Relaxed structures: In4As3P

One point defect at a time was put into In4As3P: P vacancy; As interstitial. The perfect cell has 32 atoms. Its lattice was held, and the atoms relaxed.

A neutral P vacancy in In4As3P (P-43m), 32-atom cell, spin-polarized, relaxed in PBEsol (VASP):
{"group": "I-43m", "cell": {"a": 12.079}, "sites": [["As", "24g", 0.0012, 0.2468, 0.7532], ["In", "8c", 0.1109, 0.1109, 0.8891], ["In", "24g", 0.1239, 0.1239, 0.376], ["P", "6b", 0, 0, 0.5]]}

A neutral As interstitial in In4As3P (P-43m), 32-atom cell, spin-polarized, relaxed in PBEsol (VASP):
33
Lattice="-6.0394 -6.0394 6.0394 6.0394 -6.0394 6.0394 -6.0394 6.0394 6.0394" pbc="T T T"
As -0.029 -2.915 3.081
In -1.471 1.429 4.563
As -2.916 -3.123 5.93
As -3.033 3.024 5.958
P -6.041 -6.029 6.069
P -0.01 0.002 6.069
As -5.123 -0.916 6.615
In -4.54 -4.504 7.466
In 1.483 -4.524 7.457
In -1.535 -1.499 7.466
In -4.474 1.684 7.656
As -3.051 -6.041 8.989
As 3.058 -5.994 8.957
As 0.001 -2.988 8.989
As -6.07 -3.054 9.068
As -2.985 0.03 9.068
In 1.652 -7.692 10.306
In -1.558 -4.481 10.437
In -4.589 -1.45 10.536
In -7.435 1.395 10.546
In -4.568 -7.44 10.609
In 1.401 -1.472 10.609
As -3.024 -9.046 11.997
As -3.071 -2.968 11.985
P -6.014 -0.026 12.071
P -0.726 -5.313 12.652
In -4.537 -4.53 13.495
In -7.554 -1.483 13.497
In -1.51 -1.503 13.495
In -1.684 -7.605 13.695
As -6.085 -3.058 14.997
As -3.124 -6.011 15.159
In -7.468 -4.568 16.642
